Relaxed structures: GaAl3Sb4

Hydrostatic pressure was applied to GaAl3Sb4. The atoms and the lattice relaxed at each pressure.

GaAl3Sb4 (P-4m2), at 2 GPa, relaxed in LDA (VASP):
{"group": "P-4m2", "cell": {"a": 4.281, "c": 12.062}, "sites": [["Al", "1d", 0, 0, 0.5], ["Al", "2f", 0.5, 0.5, 0.2485], ["Ga", "1a", 0, 0, 0], ["Sb", "2g", 0, 0.5, 0.1231], ["Sb", "2g", 0, 0.5, 0.6258]]}

GaAl3Sb4 (P-4m2), at 4 GPa, relaxed in LDA (VASP):
{"group": "P-4m2", "cell": {"a": 4.24, "c": 11.945}, "sites": [["Al", "1d", 0, 0, 0.5], ["Al", "2f", 0.5, 0.5, 0.2485], ["Ga", "1a", 0, 0, 0], ["Sb", "2g", 0, 0.5, 0.123], ["Sb", "2g", 0, 0.5, 0.6258]]}

GaAl3Sb4 (P-4m2), at 8 GPa, relaxed in LDA (VASP):
{"group": "P-4m2", "cell": {"a": 4.171, "c": 11.748}, "sites": [["Al", "1d", 0, 0, 0.5], ["Al", "2f", 0.5, 0.5, 0.2485], ["Ga", "1a", 0, 0, 0], ["Sb", "2g", 0, 0.5, 0.123], ["Sb", "2g", 0, 0.5, 0.6258]]}
